RbLiHgTe (F-43m)

This crystal was modelled from RbKHgTe (F-43m) by replacing K by Li.

Structure relaxed by HSE06 in the program VASP. Relaxed separately: r2SCAN (VASP), the machine-learned potential PET-OMat-S and rMS-RPBEl (VASP).

Computing times, on virtual CPUs of a shared Intel Xeon server
Method | k-points | One run
HSE06 (VASP) | 4×4×4 | 7.7 min on 1 CPU
r2SCAN (VASP) | 7×7×7 | 80 s on 1 CPU
rMS-RPBEl (VASP) | 7×7×7 | 75 s on 1 CPU
r2SCAN+D3(BJ) (VASP) | 7×7×7 | 69 s on 1 CPU
DD-RSH-CAM (VASP) | 4×4×4 | 3.5 min on 2 CPUs
PET-OMat-S | n/a | under 1 s on 1 CPU
One run is the wall time to compute the 4-atom cell from scratch, at fixed geometry with those k-points, plus any analysis of its bands, orbitals and charges, which differs between methods. One run of DD-RSH-CAM (VASP) leaves out the run for its permittivity. Semilocal runs correct the energies, forces and stresses of HSE06 (VASP) for a coarse k-mesh, and a single run's time leaves them out.

A machine-learned potential finds that this structure, once disturbed, distorts and gains at least 146 meV per atom. Spin-orbit coupling is left out of the properties listed below, though the crystal holds Hg and Te. rMS-RPBEl is a regularised meta-GGA “made simple”, meant for molecules on metals. rMS-RPBEl typically makes a semiconductor's gap 0.8 eV too narrow.

{"space_group": "F-43m (No. 216)", "abc_angstrom": [8.056, 8.056, 8.056], "angles": [90, 90, 90], "sites": [["Li", "4b", 0, 0, 0.5], ["Rb", "4a", 0, 0, 0], ["Te", "4d", 0.25, 0.25, 0.75], ["Hg", "4c", 0.25, 0.25, 0.25]]}

At 0 K, PBEsol in the program Quantum ESPRESSO finds it unstable against strain.

Property | HSE06 | r2SCAN | PET-OMat-S | rMS-RPBEl
Band gap (eV) | 1.93 | 1.86 | n/a | 1.73
Formation energy (eV/atom) | −0.633 | −0.696 | −0.581 | −0.572
Volume per atom (Å³) | 32.68 | 32.31 | 33.04 | 34.61
Harmonic-mean electron mass (m_e) | n/a | 0.361 | n/a | 0.355
Harmonic-mean hole mass (m_e) | n/a | 0.59 | n/a | 0.70
Highest TO phonon at Γ (cm⁻¹) | n/a | n/a | 109 | n/a

In HSE06 the gap is direct; the valence edge is mainly Te p and Hg s; the conduction edge is mainly Hg p and Te s.